Relaxed structures: LaLuTaNbO8

Biaxial strain was applied to LaLuTaNbO8 in the (010) plane. Positive strain is tensile. Indices refer to the conventional cell of the ordered crystal (P2). The atoms and the rest of the lattice relaxed, so that the only stress is the imposed one.

LaLuTaNbO8 (P2), relaxed in r2SCAN (VASP):
{"group": "P2", "cell": {"a": 5.178, "b": 5.583, "c": 5.371, "beta": 96.12}, "sites": [["La", "1b", 0, 0.2337, 0.5], ["Lu", "1a", 0, 0.7669, 0], ["Nb", "1c", 0.5, 0.3067, 0], ["O", "2e", 0.2529, 0.0859, 0.8681], ["O", "2e", 0.2548, 0.902, 0.3413], ["O", "2e", 0.2642, 0.5729, 0.7474], ["O", "2e", 0.2809, 0.4404, 0.2426], ["Ta", "1d", 0.5, 0.6902, 0.5]]}

LaLuTaNbO8 (P2), -2% biaxial strain in the (010) plane, relaxed in r2SCAN (VASP):
{"group": "P2", "cell": {"a": 5.075, "b": 5.702, "c": 5.264, "beta": 96.12}, "sites": [["La", "1b", 0, 0.2309, 0.5], ["Lu", "1a", 0, 0.7678, 0], ["Nb", "1c", 0.5, 0.3094, 0], ["O", "2e", 0.253, 0.0884, 0.8688], ["O", "2e", 0.2533, 0.8994, 0.3411], ["O", "2e", 0.262, 0.5734, 0.7518], ["O", "2e", 0.2797, 0.4404, 0.2472], ["Ta", "1d", 0.5, 0.6886, 0.5]]}

LaLuTaNbO8 (P2), -2% biaxial strain in the (010) plane, relaxed in PBEsol (VASP):
{"group": "P2", "cell": {"a": 5.06, "b": 5.655, "c": 5.239, "beta": 96.52}, "sites": [["La", "1b", 0, 0.2314, 0.5], ["Lu", "1a", 0, 0.7664, 0], ["Nb", "1c", 0.5, 0.3104, 0], ["O", "2e", 0.2516, 0.9024, 0.3416], ["O", "2e", 0.2524, 0.0861, 0.8691], ["O", "2e", 0.2619, 0.5707, 0.7508], ["O", "2e", 0.2768, 0.4427, 0.2452], ["Ta", "1d", 0.5, 0.6882, 0.5]]}

LaLuTaNbO8 (P2), -1% biaxial strain in the (010) plane, relaxed in r2SCAN (VASP):
{"group": "P2", "cell": {"a": 5.127, "b": 5.641, "c": 5.318, "beta": 96.12}, "sites": [["La", "1b", 0, 0.2323, 0.5], ["Lu", "1a", 0, 0.7674, 0], ["Nb", "1c", 0.5, 0.308, 0], ["O", "2e", 0.2529, 0.0872, 0.8682], ["O", "2e", 0.254, 0.9006, 0.341], ["O", "2e", 0.2631, 0.5733, 0.7497], ["O", "2e", 0.2805, 0.4403, 0.245], ["Ta", "1d", 0.5, 0.6894, 0.5]]}

LaLuTaNbO8 (P2), -1% biaxial strain in the (010) plane, relaxed in PBEsol (VASP):
{"group": "P2", "cell": {"a": 5.111, "b": 5.593, "c": 5.292, "beta": 96.52}, "sites": [["La", "1b", 0, 0.2327, 0.5], ["Lu", "1a", 0, 0.7659, 0], ["Nb", "1c", 0.5, 0.3091, 0], ["O", "2e", 0.2523, 0.9037, 0.3415], ["O", "2e", 0.2523, 0.0848, 0.8686], ["O", "2e", 0.2632, 0.5706, 0.7489], ["O", "2e", 0.2776, 0.4425, 0.2432], ["Ta", "1d", 0.5, 0.689, 0.5]]}

LaLuTaNbO8 (P2), +1% biaxial strain in the (010) plane, relaxed in r2SCAN (VASP):
{"group": "P2", "cell": {"a": 5.23, "b": 5.521, "c": 5.425, "beta": 96.12}, "sites": [["La", "1b", 0, 0.235, 0.5], ["Lu", "1a", 0, 0.7651, 0], ["Nb", "1c", 0.5, 0.3052, 0], ["O", "2e", 0.2531, 0.084, 0.8681], ["O", "2e", 0.2557, 0.9042, 0.342], ["O", "2e", 0.2655, 0.5719, 0.7442], ["O", "2e", 0.2804, 0.4415, 0.2388], ["Ta", "1d", 0.5, 0.6915, 0.5]]}

LaLuTaNbO8 (P2), +1% biaxial strain in the (010) plane, relaxed in PBEsol (VASP):
{"group": "P2", "cell": {"a": 5.214, "b": 5.476, "c": 5.399, "beta": 96.52}, "sites": [["La", "1b", 0, 0.2352, 0.5], ["Lu", "1a", 0, 0.7649, 0], ["Nb", "1c", 0.5, 0.3069, 0], ["O", "2e", 0.2521, 0.0821, 0.869], ["O", "2e", 0.2536, 0.9066, 0.343], ["O", "2e", 0.266, 0.5693, 0.7445], ["O", "2e", 0.2783, 0.4432, 0.2382], ["Ta", "1d", 0.5, 0.6905, 0.5]]}

LaLuTaNbO8 (P2), +2% biaxial strain in the (010) plane, relaxed in r2SCAN (VASP):
{"group": "P2", "cell": {"a": 5.282, "b": 5.462, "c": 5.479, "beta": 96.12}, "sites": [["La", "1b", 0, 0.2364, 0.5], ["Lu", "1a", 0, 0.764, 0], ["Nb", "1c", 0.5, 0.3036, 0], ["O", "2e", 0.2534, 0.0817, 0.8685], ["O", "2e", 0.2569, 0.9066, 0.3431], ["O", "2e", 0.2669, 0.5702, 0.7405], ["O", "2e", 0.2795, 0.4431, 0.2342], ["Ta", "1d", 0.5, 0.6927, 0.5]]}

LaLuTaNbO8 (P2), +2% biaxial strain in the (010) plane, relaxed in PBEsol (VASP):
{"group": "P2", "cell": {"a": 5.266, "b": 5.419, "c": 5.452, "beta": 96.52}, "sites": [["La", "1b", 0, 0.2364, 0.5], ["Lu", "1a", 0, 0.7642, 0], ["Nb", "1c", 0.5, 0.3057, 0], ["O", "2e", 0.2522, 0.0802, 0.8698], ["O", "2e", 0.2545, 0.9087, 0.3444], ["O", "2e", 0.2676, 0.5678, 0.7416], ["O", "2e", 0.2779, 0.4446, 0.2346], ["Ta", "1d", 0.5, 0.6913, 0.5]]}

LaLuTaNbO8 (P2), +2% biaxial strain in the (010) plane, other dimensions held, relaxed in r2SCAN (VASP):
{"group": "P2", "cell": {"a": 5.282, "b": 5.582, "c": 5.479, "beta": 96.12}, "sites": [["La", "1b", 0, 0.2345, 0.5], ["Lu", "1a", 0, 0.771, 0], ["Nb", "1c", 0.5, 0.3082, 0], ["O", "2e", 0.2517, 0.0907, 0.8714], ["O", "2e", 0.2545, 0.8974, 0.3444], ["O", "2e", 0.2664, 0.5759, 0.749], ["O", "2e", 0.2877, 0.4353, 0.2472], ["Ta", "1d", 0.5, 0.6877, 0.5]]}

LaLuTaNbO8 (P2), +2% biaxial strain in the (010) plane, other dimensions held, relaxed in PBEsol (VASP):
{"group": "P2", "cell": {"a": 5.266, "b": 5.534, "c": 5.452, "beta": 96.52}, "sites": [["La", "1b", 0, 0.2347, 0.5], ["Lu", "1a", 0, 0.7697, 0], ["Nb", "1c", 0.5, 0.3097, 0], ["O", "2e", 0.2509, 0.0883, 0.8721], ["O", "2e", 0.2523, 0.9004, 0.3457], ["O", "2e", 0.2672, 0.5725, 0.7484], ["O", "2e", 0.2843, 0.4381, 0.245], ["Ta", "1d", 0.5, 0.6871, 0.5]]}
